Relaxed structures from a DFT study of Pb on Bi's site in SrBi2Ta2O9 (Cmc21)

They can include metastable forms and reference structures, such as a clean host or a free molecule. Learned potentials proposed many of the starting structures, and made any amorphous part.

A periodic cell (Bi15O72PbSr8Ta16, charge +1), relaxed in HSE06:
112
Lattice="0 0 -11.1166 0 11.1055 -5.5583 12.5713 -2.7764 0" pbc="T T T"
O 10.536 8.362 -15.511
O 1.668 8.325 -15.445
O 6.228 8.494 -15.105
O 8.655 4.521 -14.153
O 3.909 7.305 -14.158
Ta 10.495 4.161 -14.012
O 0.007 6.673 -14.05
Ta 2.071 6.927 -14.006
Sr 12.566 6.943 -14.014
Bi 7.488 6.781 -13.455
Bi 4.998 3.985 -13.435
Bi 4.99 9.566 -13.447
O 10.461 8.255 -12.75
O 10.476 2.691 -12.74
O 2.179 5.445 -12.735
O 10.867 5.499 -12.652
O 1.692 8.267 -12.652
O 6.174 2.562 -12.286
O 6.29 5.407 -12.332
O 6.242 8.21 -12.333
O 0.005 9.962 -11.352
O 8.638 0.991 -11.346
O 3.891 3.532 -11.293
O 0.027 4.404 -11.33
O 8.645 6.568 -11.316
Ta 10.496 6.938 -11.251
O 3.924 9.329 -11.347
Sr 12.541 -1.44 -11.247
Ta 10.456 1.36 -11.246
Ta 2.023 4.115 -11.235
Sr 12.562 4.145 -11.238
Ta 2.079 9.699 -11.244
Bi 7.458 -1.175 -10.724
Bi 5.02 7.156 -10.67
Pb 5.167 1.816 -10.57
Bi 7.651 4.474 -10.618
O 1.974 -0.002 -9.971
O 10.474 2.814 -9.966
O 2.135 5.566 -9.964
O 10.473 8.379 -9.958
O 10.895 0.014 -9.882
O 1.612 2.785 -9.882
O 10.908 5.583 -9.895
O 1.693 8.342 -9.89
O 6.226 0.211 -9.633
O 6.247 8.503 -9.558
O 6.336 5.756 -9.532
O 6.402 3.052 -9.395
O 3.907 1.656 -8.881
O 8.622 -1.041 -8.597
O 8.69 4.602 -8.6
O 0.007 6.671 -8.573
O 3.923 7.305 -8.562
Ta 10.435 -1.38 -8.477
O 0.03 1.143 -8.481
Ta 2.032 1.365 -8.495
Ta 10.521 4.171 -8.468
Ta 2.083 6.93 -8.469
Sr 0 9.72 -8.464
Sr 12.561 1.373 -8.439
Bi 5.097 4.106 -7.854
Bi 7.554 6.846 -7.872
Bi 4.958 9.534 -7.888
Bi 7.524 1.273 -7.834
O 2.158 -0.086 -7.206
O 10.484 2.71 -7.193
O 2.091 5.474 -7.182
O 10.442 8.257 -7.183
O 10.845 -0.058 -7.105
O 1.814 2.707 -7.112
O 10.893 5.491 -7.096
O 1.67 8.255 -7.11
O 6.281 -0.126 -6.805
O 6.334 5.463 -6.78
O 6.248 8.232 -6.771
O 6.247 2.666 -6.727
O 8.633 1.061 -5.808
O -0.001 4.346 -5.808
O 8.652 6.55 -5.773
O 12.555 7.145 -5.818
O 3.896 9.319 -5.807
Sr 12.565 -1.392 -5.692
Ta 10.49 1.367 -5.689
O 3.952 3.846 -5.715
Ta 2.101 4.141 -5.679
Sr 0.001 6.888 -5.673
Ta 10.498 6.906 -5.682
Ta 2.045 9.671 -5.691
Bi 7.5 -1.203 -5.142
Bi 4.989 1.626 -5.078
Bi 7.552 4.372 -5.059
Bi 4.986 7.148 -5.094
O 2.073 0.041 -4.407
O 10.523 2.816 -4.402
O 2.042 5.584 -4.391
O 10.86 0.022 -4.327
O 1.677 2.787 -4.338
O 10.901 5.563 -4.319
O 6.299 0.168 -4.025
O 6.282 5.706 -3.979
O 6.243 2.935 -3.919
O 12.549 -1.64 -2.985
O 8.631 -0.981 -3.007
O 3.895 1.769 -3.024
Ta 10.475 -1.385 -2.903
Ta 2.058 1.383 -2.902
Sr 12.559 1.379 -2.911
Bi 7.511 1.152 -2.379
O 2.088 -0.086 -1.639
O 1.648 2.716 -1.551
O 10.882 -0.051 -1.537
O 6.243 -0.131 -1.246

A periodic cell (Bi15O72PbSr8Ta16, charge +1), relaxed in DD-RSH-CAM:
112
Lattice="0 0 -11.1166 0 11.1055 -5.5583 12.5713 -2.7764 0" pbc="T T T"
O 10.574 8.338 -15.503
O 6.189 8.539 -15.108
O 8.685 4.506 -14.172
O 3.884 7.285 -14.18
O 0.008 6.682 -14.061
Ta 10.519 4.158 -14.022
Ta 2.053 6.924 -14.013
Sr 12.566 6.942 -14.025
Bi 4.985 3.974 -13.372
Bi 7.485 6.771 -13.402
Bi 4.991 9.565 -13.396
O 10.514 2.712 -12.729
O 2.141 5.463 -12.723
O 10.876 5.507 -12.676
O 1.687 8.274 -12.676
O 10.496 8.275 -12.739
O 6.104 2.494 -12.274
O 6.318 5.36 -12.341
O 6.209 8.173 -12.341
O 8.669 0.998 -11.371
O 3.898 9.335 -11.366
O 0.006 9.947 -11.362
Sr 12.54 -1.444 -11.266
Ta 10.48 1.357 -11.253
O 3.876 3.55 -11.299
Sr 12.562 4.14 -11.252
O 0.025 4.389 -11.34
O 8.671 6.571 -11.341
Ta 10.513 6.934 -11.259
Ta 2.061 9.694 -11.251
Ta 2.008 4.112 -11.239
Bi 7.45 -1.157 -10.665
Bi 7.655 4.493 -10.556
Bi 5.022 7.175 -10.618
Pb 5.152 1.859 -10.525
O 1.938 -0.027 -9.959
O 10.511 2.791 -9.955
O 2.095 5.543 -9.951
O 10.904 -0.001 -9.905
O 1.605 2.771 -9.905
O 10.912 5.57 -9.917
O 1.686 8.329 -9.912
O 10.508 8.356 -9.948
O 6.249 0.265 -9.65
O 6.212 8.553 -9.566
O 6.381 5.82 -9.536
O 6.364 3.117 -9.389
O 3.877 1.636 -8.904
O 8.652 -1.057 -8.621
O 8.717 4.586 -8.607
O 0.008 6.684 -8.584
O 3.896 7.297 -8.583
Ta 10.457 -1.382 -8.487
O 0.029 1.154 -8.493
Ta 2.011 1.362 -8.504
Sr 12.561 1.373 -8.455
Ta 10.542 4.168 -8.473
Ta 2.064 6.929 -8.475
Sr 12.569 6.944 -8.479
Bi 7.515 1.272 -7.791
Bi 5.101 4.108 -7.795
Bi 7.553 6.848 -7.815
Bi 4.956 9.524 -7.833
O 2.119 -0.063 -7.194
O 10.529 2.731 -7.18
O 2.058 5.496 -7.169
O 10.477 8.278 -7.173
O 10.852 -0.048 -7.13
O 1.804 2.72 -7.14
O 10.902 5.503 -7.119
O 1.664 8.266 -7.132
O 6.315 -0.159 -6.808
O 6.362 5.44 -6.78
O 6.22 8.198 -6.773
O 6.217 2.641 -6.726
O 8.66 1.079 -5.838
O 12.57 1.55 -5.819
O 8.679 6.555 -5.789
O 12.556 7.13 -5.832
O 3.87 9.327 -5.826
Sr 12.564 -1.398 -5.709
Ta 10.511 1.364 -5.7
O 3.926 3.849 -5.73
Ta 2.081 4.135 -5.688
Sr 0.002 6.882 -5.691
Ta 10.517 6.902 -5.689
Ta 2.024 9.667 -5.696
Bi 7.5 -1.187 -5.085
Bi 4.987 1.644 -5.021
Bi 7.549 4.382 -5
Bi 4.987 7.158 -5.042
O 2.039 0.014 -4.394
O 10.865 0.008 -4.353
O 1.673 2.771 -4.361
O 10.56 2.79 -4.393
O 2.005 5.557 -4.382
O 1.661 8.31 -4.351
O 10.911 5.549 -4.341
O 6.341 0.219 -4.027
O 6.316 5.751 -3.98
O 6.207 2.978 -3.904
O 12.55 -1.626 -2.994
O 8.656 -0.981 -3.029
O 3.87 1.757 -3.034
Ta 10.494 -1.386 -2.911
Ta 2.038 1.38 -2.909
Sr 12.561 1.377 -2.925
Bi 7.517 1.133 -2.328
O 2.052 -0.064 -1.625
O 10.889 -0.04 -1.562
O 1.65 2.727 -1.571
O 6.298 -0.192 -1.269
